Relaxed structures: V5Cr4Zn

Films of V5Cr4Zn with (101) faces were cut to different thicknesses. Each has the bulk's composition, and bare surfaces. Indices refer to the conventional cell of the ordered crystal (P4/mmm). On the cubic axes of the simpler crystal in which Cr and Zn aren't told apart, (101) is of the type {510}. The in-plane lattice was held at the bulk's, and all atoms relaxed.

V5Cr4Zn (P4/mmm), relaxed in r2SCAN+rVV10:
{"group": "P4/mmm", "cell": {"a": 2.922, "c": 14.484}, "sites": [["Cr", "2h", 0.5, 0.5, 0.099], ["Cr", "2h", 0.5, 0.5, 0.2997], ["V", "1a", 0, 0, 0], ["V", "2g", 0, 0, 0.1976], ["V", "2g", 0, 0, 0.3892], ["Zn", "1d", 0.5, 0.5, 0.5]]}

The (101) surface of V5Cr4Zn (P4/mmm), 5.7 Å film, relaxed in r2SCAN:
20
Lattice="14.8229 0 0 0 2.9286 0 0 0 18.1375" pbc="T T F"
V 9.135 0 6.612
Cr 1.22 1.464 6.787
V 11.6 0 7.076
Cr 4.112 1.464 7.291
Zn 6.973 1.464 7.402
V 14.356 0 7.653
Cr 9.762 1.464 8.172
V 2.248 0 8.251
V 5.074 0 8.668
Cr 12.569 1.464 8.67
V 8.021 0 9.47
Cr 0.526 1.464 9.467
V 10.847 0 9.886
Cr 3.333 1.464 9.966
V 13.562 0 10.485
Zn 6.122 1.464 10.736
Cr 8.983 1.464 10.847
V 1.495 0 11.062
Cr 11.875 1.464 11.35
V 3.96 0 11.525

The (101) surface of V5Cr4Zn (P4/mmm), 5.7 Å film, relaxed in PBEsol:
20
Lattice="14.7476 0 0 0 2.907 0 0 0 18.1375" pbc="T T F"
V 9.142 0 6.618
Cr 1.196 1.454 6.807
V 11.543 0 7.07
Cr 4.104 1.454 7.3
Zn 6.953 1.454 7.397
V 14.267 0 7.654
Cr 9.714 1.454 8.192
V 2.234 0 8.258
V 5.063 0 8.666
Cr 12.506 1.454 8.685
V 7.965 0 9.472
Cr 0.523 1.454 9.452
V 10.794 0 9.88
Cr 3.314 1.454 9.945
V 13.509 0 10.483
Zn 6.075 1.454 10.74
Cr 8.924 1.454 10.837
V 1.485 0 11.068
Cr 11.832 1.454 11.331
V 3.886 0 11.52

The (101) surface of V5Cr4Zn (P4/mmm), 5.7 Å film, relaxed in r2SCAN+rVV10:
20
Lattice="14.7757 0 0 0 2.9216 0 0 0 18.1375" pbc="T T F"
V 9.108 0 6.605
Cr 1.222 1.461 6.79
V 11.564 0 7.068
Cr 4.097 1.461 7.293
Zn 6.953 1.461 7.401
V 14.307 0 7.655
Cr 9.727 1.461 8.17
V 2.243 0 8.26
V 5.063 0 8.673
Cr 12.529 1.461 8.671
V 7.991 0 9.465
Cr 0.525 1.461 9.467
V 10.81 0 9.878
Cr 3.326 1.461 9.968
V 13.522 0 10.483
Zn 6.101 1.461 10.736
Cr 8.956 1.461 10.845
V 1.49 0 11.069
Cr 11.831 1.461 11.348
V 3.945 0 11.532

The (101) surface of V5Cr4Zn (P4/mmm), 8.6 Å film, relaxed in r2SCAN:
30
Lattice="14.8229 0 0 0 2.9286 0 0 0 20.9875" pbc="T T F"
V 9.01 0 6.673
Cr 1.343 1.464 6.821
V 11.661 0 7.137
Cr 4.053 1.464 7.251
Zn 6.903 1.464 7.321
V 14.46 0 7.658
Cr 9.866 1.464 8.175
V 2.328 0 8.369
V 5.092 0 8.606
Cr 12.651 1.464 8.673
V 8.116 0 9.309
Cr 0.592 1.464 9.453
V 10.902 0 9.86
Cr 3.481 1.464 10.047
V 13.671 0 10.494
Zn 6.26 1.464 10.494
Cr 9.038 1.464 10.94
V 1.617 0 11.127
Cr 11.927 1.464 11.534
V 4.403 0 11.679
Cr 14.691 1.464 12.315
V 7.427 0 12.382
V 10.191 0 12.618
Cr 2.653 1.464 12.812
V 12.882 0 13.329
Zn 5.616 1.464 13.666
Cr 8.466 1.464 13.736
V 0.858 0 13.851
Cr 11.176 1.464 14.167
V 3.509 0 14.314

The (101) surface of V5Cr4Zn (P4/mmm), 8.6 Å film, relaxed in PBEsol:
30
Lattice="14.7476 0 0 0 2.907 0 0 0 20.9875" pbc="T T F"
V 9.107 0 6.631
Cr 1.286 1.454 6.845
V 11.585 0 7.13
Cr 4.037 1.454 7.284
Zn 6.945 1.454 7.337
V 14.351 0 7.678
Cr 9.788 1.454 8.201
V 2.311 0 8.367
V 5.096 0 8.603
Cr 12.573 1.454 8.704
V 8.067 0 9.338
Cr 0.589 1.454 9.453
V 10.849 0 9.871
Cr 3.464 1.454 10.038
V 13.601 0 10.494
Zn 6.228 1.454 10.494
Cr 8.992 1.454 10.95
V 1.607 0 11.117
Cr 11.867 1.454 11.535
V 4.388 0 11.65
Cr 14.63 1.454 12.284
V 7.36 0 12.385
V 10.144 0 12.62
Cr 2.668 1.454 12.787
V 12.852 0 13.309
Zn 5.51 1.454 13.65
Cr 8.418 1.454 13.703
V 0.871 0 13.858
Cr 11.169 1.454 14.143
V 3.349 0 14.357

The (101) surface of V5Cr4Zn (P4/mmm), 8.6 Å film, relaxed in r2SCAN+rVV10:
30
Lattice="14.7757 0 0 0 2.9216 0 0 0 20.9875" pbc="T T F"
V 9.002 0 6.658
Cr 1.345 1.461 6.825
V 11.625 0 7.133
Cr 4.044 1.461 7.253
Zn 6.897 1.461 7.328
V 14.409 0 7.664
Cr 9.825 1.461 8.178
V 2.324 0 8.376
V 5.085 0 8.611
Cr 12.609 1.461 8.678
V 8.082 0 9.312
Cr 0.592 1.461 9.456
V 10.864 0 9.859
Cr 3.473 1.461 10.049
V 13.627 0 10.494
Zn 6.24 1.461 10.494
Cr 9.006 1.461 10.939
V 1.615 0 11.129
Cr 11.887 1.461 11.532
V 4.397 0 11.676
Cr 14.645 1.461 12.309
V 7.395 0 12.376
V 10.155 0 12.612
Cr 2.654 1.461 12.81
V 12.845 0 13.323
Zn 5.582 1.461 13.659
Cr 8.435 1.461 13.735
V 0.854 0 13.855
Cr 11.134 1.461 14.163
V 3.477 0 14.33

The (101) surface of V5Cr4Zn (P4/mmm), 11.4 Å film, relaxed in r2SCAN:
40
Lattice="14.8229 0 0 0 2.9286 0 0 0 23.8376" pbc="T T F"
V 8.907 0 6.739
Cr 1.258 1.464 6.782
V 11.66 0 7.216
Cr 4.014 1.464 7.231
Zn 6.77 1.464 7.178
V 14.465 0 7.645
Cr 9.909 1.464 8.185
V 2.322 0 8.346
V 5.094 0 8.552
Cr 12.671 1.464 8.722
V 8.133 0 9.141
Cr 0.623 1.464 9.434
V 10.894 0 9.934
Cr 3.48 1.464 9.992
Zn 6.317 1.464 10.408
V 13.717 0 10.512
Cr 9.103 1.464 11.009
V 1.704 0 11.166
V 4.443 0 11.594
Cr 11.983 1.464 11.582
V 7.5 0 12.244
Cr 14.782 1.464 12.255
V 10.239 0 12.671
Cr 2.841 1.464 12.828
V 13.049 0 13.325
Zn 5.626 1.464 13.43
Cr 8.463 1.464 13.845
V 1.049 0 13.904
Cr 11.32 1.464 14.403
V 3.81 0 14.697
Cr 14.095 1.464 15.115
V 6.849 0 15.286
V 9.621 0 15.492
Cr 2.034 1.464 15.652
V 12.301 0 16.193
V 0.284 0 16.622
Cr 7.929 1.464 16.607
Zn 5.173 1.464 16.66
V 3.036 0 17.098
Cr 10.685 1.464 17.055

The (101) surface of V5Cr4Zn (P4/mmm), 11.4 Å film, relaxed in PBEsol:
40
Lattice="14.7476 0 0 0 2.907 0 0 0 23.8376" pbc="T T F"
V 8.847 0 6.775
Cr 1.218 1.454 6.81
V 11.588 0 7.227
Zn 6.692 1.454 7.18
Cr 3.95 1.454 7.28
V 14.364 0 7.655
Cr 9.845 1.454 8.202
V 2.282 0 8.381
V 5.048 0 8.584
Cr 12.587 1.454 8.743
V 8.061 0 9.146
Cr 0.6 1.454 9.448
V 10.824 0 9.934
Cr 3.438 1.454 10.017
Zn 6.266 1.454 10.423
V 13.633 0 10.516
Cr 9.055 1.454 11.003
V 1.682 0 11.178
V 4.412 0 11.613
Cr 11.922 1.454 11.586
V 7.471 0 12.225
Cr 14.708 1.454 12.251
V 10.201 0 12.659
Cr 2.828 1.454 12.834
V 12.997 0 13.321
Zn 5.616 1.454 13.415
Cr 8.444 1.454 13.82
V 1.058 0 13.904
Cr 11.283 1.454 14.39
V 3.821 0 14.691
Cr 14.043 1.454 15.095
V 6.835 0 15.254
V 9.601 0 15.457
Cr 2.038 1.454 15.635
V 12.266 0 16.182
V 0.294 0 16.61
Cr 7.933 1.454 16.557
Zn 5.19 1.454 16.657
Cr 10.664 1.454 17.028
V 3.036 0 17.062

The (101) surface of V5Cr4Zn (P4/mmm), 11.4 Å film, relaxed in r2SCAN+rVV10:
40
Lattice="14.7757 0 0 0 2.9216 0 0 0 23.8376" pbc="T T F"
V 8.887 0 6.736
Cr 1.267 1.461 6.79
V 11.629 0 7.216
Cr 4.001 1.461 7.233
Zn 6.756 1.461 7.185
V 14.42 0 7.652
Cr 9.875 1.461 8.189
V 2.32 0 8.359
V 5.084 0 8.558
Cr 12.633 1.461 8.729
V 8.102 0 9.146
Cr 0.624 1.461 9.441
V 10.858 0 9.934
Cr 3.476 1.461 9.998
Zn 6.296 1.461 10.407
V 13.675 0 10.515
Cr 9.068 1.461 11.005
V 1.703 0 11.171
V 4.439 0 11.599
Cr 11.943 1.461 11.581
V 7.466 0 12.239
Cr 14.737 1.461 12.256
V 10.202 0 12.666
Cr 2.837 1.461 12.832
V 13.006 0 13.322
Zn 5.609 1.461 13.43
Cr 8.429 1.461 13.84
V 1.047 0 13.903
Cr 11.281 1.461 14.396
V 3.803 0 14.692
Cr 14.048 1.461 15.108
V 6.821 0 15.279
V 9.585 0 15.479
Cr 2.03 1.461 15.649
V 12.26 0 16.186
V 0.276 0 16.622
Cr 7.904 1.461 16.604
Zn 5.149 1.461 16.653
Cr 10.638 1.461 17.047
V 3.018 0 17.102
